Relaxed structures: K2AuCuSe2

Biaxial strain was applied to K2AuCuSe2 in the (010) plane. Positive strain is tensile. Indices refer to the conventional cell of the ordered crystal (C2/m). The atoms and the rest of the lattice relaxed, so that the only stress is the imposed one.

K2AuCuSe2 (C2/m), relaxed in HSE06 (VASP):
{"group": "C2/m", "cell": {"a": 15.014, "b": 4.911, "c": 5.282, "beta": 90.74}, "sites": [["Au", "2c", 0, 0, 0.5], ["Cu", "2a", 0, 0, 0], ["K", "4i", 0.1481, 0.5, 0.7373], ["Se", "4i", 0.1309, 0, 0.2274]]}

K2AuCuSe2 (C2/m), relaxed in PBEsol (VASP):
{"group": "C2/m", "cell": {"a": 14.766, "b": 4.835, "c": 5.169, "beta": 90.63}, "sites": [["Au", "2c", 0, 0, 0.5], ["Cu", "2a", 0, 0, 0], ["K", "4i", 0.1448, 0.5, 0.7347], ["Se", "4i", 0.1335, 0, 0.2226]]}

K2AuCuSe2 (C2/m), -1.5% biaxial strain in the (010) plane, relaxed in HSE06 (VASP):
{"group": "C2/m", "cell": {"a": 14.791, "b": 4.96, "c": 5.201, "beta": 90.73}, "sites": [["Au", "2c", 0, 0, 0.5], ["Cu", "2a", 0, 0, 0], ["K", "4i", 0.1469, 0.5, 0.7367], ["Se", "4i", 0.1334, 0, 0.2261]]}

K2AuCuSe2 (C2/m), -1.5% biaxial strain in the (010) plane, relaxed in PBEsol (VASP):
{"group": "C2/m", "cell": {"a": 14.544, "b": 4.893, "c": 5.092, "beta": 90.63}, "sites": [["Au", "2c", 0, 0, 0.5], ["Cu", "2a", 0, 0, 0], ["K", "4i", 0.1434, 0.5, 0.7332], ["Se", "4i", 0.1361, 0, 0.2212]]}

K2AuCuSe2 (C2/m), -1.5% biaxial strain in the (010) plane, relaxed in r2SCAN (VASP):
{"group": "C2/m", "cell": {"a": 14.704, "b": 4.895, "c": 5.114, "beta": 91.06}, "sites": [["Au", "2c", 0, 0, 0.5], ["Cu", "2a", 0, 0, 0], ["K", "4i", 0.1447, 0.5, 0.7323], ["Se", "4i", 0.1353, 0, 0.2232]]}

K2AuCuSe2 (C2/m), -0.75% biaxial strain in the (010) plane, relaxed in HSE06 (VASP):
{"group": "C2/m", "cell": {"a": 14.903, "b": 4.933, "c": 5.241, "beta": 90.73}, "sites": [["Au", "2c", 0, 0, 0.5], ["Cu", "2a", 0, 0, 0], ["K", "4i", 0.1476, 0.5, 0.7372], ["Se", "4i", 0.1321, 0, 0.2267]]}

K2AuCuSe2 (C2/m), -0.75% biaxial strain in the (010) plane, relaxed in PBEsol (VASP):
{"group": "C2/m", "cell": {"a": 14.655, "b": 4.863, "c": 5.131, "beta": 90.63}, "sites": [["Au", "2c", 0, 0, 0.5], ["Cu", "2a", 0, 0, 0], ["K", "4i", 0.1442, 0.5, 0.7339], ["Se", "4i", 0.1348, 0, 0.2219]]}

K2AuCuSe2 (C2/m), -0.75% biaxial strain in the (010) plane, relaxed in r2SCAN (VASP):
{"group": "C2/m", "cell": {"a": 14.815, "b": 4.865, "c": 5.153, "beta": 91.06}, "sites": [["Au", "2c", 0, 0, 0.5], ["Cu", "2a", 0, 0, 0], ["K", "4i", 0.1455, 0.5, 0.733], ["Se", "4i", 0.134, 0, 0.2239]]}

K2AuCuSe2 (C2/m), +0.75% biaxial strain in the (010) plane, relaxed in HSE06 (VASP):
{"group": "C2/m", "cell": {"a": 15.128, "b": 4.887, "c": 5.32, "beta": 90.73}, "sites": [["Au", "2c", 0, 0, 0.5], ["Cu", "2a", 0, 0, 0], ["K", "4i", 0.1485, 0.5, 0.7378], ["Se", "4i", 0.1297, 0, 0.2278]]}

K2AuCuSe2 (C2/m), +0.75% biaxial strain in the (010) plane, relaxed in PBEsol (VASP):
{"group": "C2/m", "cell": {"a": 14.877, "b": 4.808, "c": 5.208, "beta": 90.63}, "sites": [["Au", "2c", 0, 0, 0.5], ["Cu", "2a", 0, 0, 0], ["K", "4i", 0.1453, 0.5, 0.7354], ["Se", "4i", 0.1322, 0, 0.2232]]}

K2AuCuSe2 (C2/m), +0.75% biaxial strain in the (010) plane, relaxed in r2SCAN (VASP):
{"group": "C2/m", "cell": {"a": 15.039, "b": 4.808, "c": 5.231, "beta": 91.06}, "sites": [["Au", "2c", 0, 0, 0.5], ["Cu", "2a", 0, 0, 0], ["K", "4i", 0.1466, 0.5, 0.7339], ["Se", "4i", 0.1315, 0, 0.2251]]}

K2AuCuSe2 (C2/m), +1.5% biaxial strain in the (010) plane, relaxed in HSE06 (VASP):
{"group": "C2/m", "cell": {"a": 15.241, "b": 4.866, "c": 5.359, "beta": 90.73}, "sites": [["Au", "2c", 0, 0, 0.5], ["Cu", "2a", 0, 0, 0], ["K", "4i", 0.1486, 0.5, 0.7384], ["Se", "4i", 0.1284, 0, 0.2283]]}

K2AuCuSe2 (C2/m), +1.5% biaxial strain in the (010) plane, relaxed in PBEsol (VASP):
{"group": "C2/m", "cell": {"a": 14.987, "b": 4.785, "c": 5.247, "beta": 90.63}, "sites": [["Au", "2c", 0, 0, 0.5], ["Cu", "2a", 0, 0, 0], ["K", "4i", 0.1455, 0.5, 0.7361], ["Se", "4i", 0.1309, 0, 0.2237]]}

K2AuCuSe2 (C2/m), +1.5% biaxial strain in the (010) plane, relaxed in r2SCAN (VASP):
{"group": "C2/m", "cell": {"a": 15.151, "b": 4.783, "c": 5.27, "beta": 91.06}, "sites": [["Au", "2c", 0, 0, 0.5], ["Cu", "2a", 0, 0, 0], ["K", "4i", 0.147, 0.5, 0.7344], ["Se", "4i", 0.1302, 0, 0.2257]]}

K2AuCuSe2 (C2/m), +1.5% biaxial strain in the (010) plane, other dimensions held, relaxed in HSE06 (VASP):
{"group": "C2/m", "cell": {"a": 15.241, "b": 4.912, "c": 5.359, "beta": 90.73}, "sites": [["Au", "2c", 0, 0, 0.5], ["Cu", "2a", 0, 0, 0], ["K", "4i", 0.1482, 0.5, 0.7382], ["Se", "4i", 0.1284, 0, 0.2283]]}

K2AuCuSe2 (C2/m), +1.5% biaxial strain in the (010) plane, other dimensions held, relaxed in PBEsol (VASP):
{"group": "C2/m", "cell": {"a": 14.987, "b": 4.835, "c": 5.247, "beta": 90.63}, "sites": [["Au", "2c", 0, 0, 0.5], ["Cu", "2a", 0, 0, 0], ["K", "4i", 0.1449, 0.5, 0.7364], ["Se", "4i", 0.1309, 0, 0.2237]]}

K2AuCuSe2 (C2/m), +1.5% biaxial strain in the (010) plane, other dimensions held, relaxed in r2SCAN (VASP):
{"group": "C2/m", "cell": {"a": 15.151, "b": 4.834, "c": 5.27, "beta": 91.06}, "sites": [["Au", "2c", 0, 0, 0.5], ["Cu", "2a", 0, 0, 0], ["K", "4i", 0.1464, 0.5, 0.7343], ["Se", "4i", 0.1302, 0, 0.2256]]}
